Rb2KTaO8 (I-42m)

This crystal was modelled from K3TaO8 (I-42m) by replacing 66.7% of the K by Rb in an ordered pattern.

Method
PBEsol: plane-wave DFT (VASP), gave the structure
HSE06@PBE: hybrid DFT (GPAW), at the PBEsol geometry

Computing times, on virtual CPUs of a shared Intel Xeon server
Method | k-points | One run
PBEsol (VASP) | 5×5×5 | not given
HSE06@PBE (GPAW) | 3×3×3 | 2.7 min on 4 CPUs
One run is the wall time to compute the 12-atom cell from scratch, at fixed geometry with those k-points, plus any analysis of its bands, orbitals and charges, which differs between methods.

Structure
The crystal is tetragonal (I-42m). Its primitive cell in extended XYZ format, in Å:
12
Lattice="-3.5071 3.5071 3.8987 3.5071 -3.5071 3.8987 3.5071 3.5071 -3.8987" pbc="T T T"
O 0.948 0.948 1.489
O 0.948 -0.948 6.308
O -0.948 0.948 6.308
O 2.559 2.559 -2.41
O 1.455 1.455 0.174
O -2.052 2.052 3.725
O 2.052 -2.052 3.725
O 2.052 2.052 4.072
Rb 3.507 0 1.949
Rb 0 3.507 1.949
K 0 0 3.899
Ta 0 0 0

K has 8 O at 2.76 to 2.91 Å; Ta has 8 O at 2.00 to 2.07 Å.

Stability
At 0 K, PBEsol finds no imaginary vibration at the zone centre. Its PBEsol energy of mixing from K3TaO8 and Rb3TaO8 in the I-42m structure is +6 meV/atom.

Properties
Property | Method and value
Band gap (eV) | PBEsol gives 3.15, HSE06@PBE gives 5.56
Formation energy (eV/atom) | PBEsol gives −1.511
Volume per atom (Å³) | PBEsol gives 15.98
Mean static permittivity | PBEsol gives 9.6
Bulk modulus (GPa) | PBEsol gives 32
Harmonic-mean electron mass (m_e) | PBEsol gives 1.444
Mean electronic permittivity | PBEsol gives 2.77
Shear modulus (GPa) | PBEsol gives 13
Debye temperature from elasticity (K) | PBEsol gives 229

In PBEsol the gap is indirect; the valence edge is mainly O p; the conduction edge is mainly O p.